Relaxed structures: Pb5STe4

Shear strain was applied to Pb5STe4 between [001] and [100]. The strain is the decrease of the right angle between them, in hundredths of a radian. Indices refer to the conventional cell of the ordered crystal (I4/mmm). On the cubic axes of the simpler crystal in which S and Te aren't told apart, [001] is of the type <100> and [100] is of the type <110>. Only the atoms relaxed in the strained cells.

Pb5STe4 (I4/mmm), +1.12% shear strain between [001] and [100], relaxed in PBE (VASP):
{"group": "C2/m", "cell": {"a": 32.535, "b": 4.584, "c": 4.584, "beta": 97.46}, "sites": [["Pb", "2a", 0, 0, 0], ["Pb", "4i", 0.0924, 0.5, 0.59], ["Pb", "4i", 0.2019, 0, 0.204], ["S", "2d", 0, 0.5, 0.5], ["Te", "4i", 0.0994, 0, 0.0985], ["Te", "4i", 0.1973, 0.5, 0.6985]]}

Pb5STe4 (I4/mmm), +2.25% shear strain between [001] and [100], relaxed in PBE (VASP):
{"group": "C2/m", "cell": {"a": 32.485, "b": 4.584, "c": 4.584, "beta": 96.82}, "sites": [["Pb", "2a", 0, 0, 0], ["Pb", "4i", 0.0924, 0.5, 0.5877], ["Pb", "4i", 0.2019, 0, 0.2057], ["S", "2d", 0, 0.5, 0.5], ["Te", "4i", 0.0994, 0, 0.0978], ["Te", "4i", 0.1973, 0.5, 0.6994]]}

Pb5STe4 (I4/mmm), +3.38% shear strain between [001] and [100], relaxed in PBE (VASP):
{"group": "C2/m", "cell": {"a": 32.437, "b": 4.584, "c": 4.584, "beta": 96.18}, "sites": [["Pb", "2a", 0, 0, 0], ["Pb", "4i", 0.0924, 0.5, 0.5852], ["Pb", "4i", 0.2019, 0, 0.2077], ["S", "2d", 0, 0.5, 0.5], ["Te", "4i", 0.0995, 0, 0.0966], ["Te", "4i", 0.1972, 0.5, 0.7006]]}
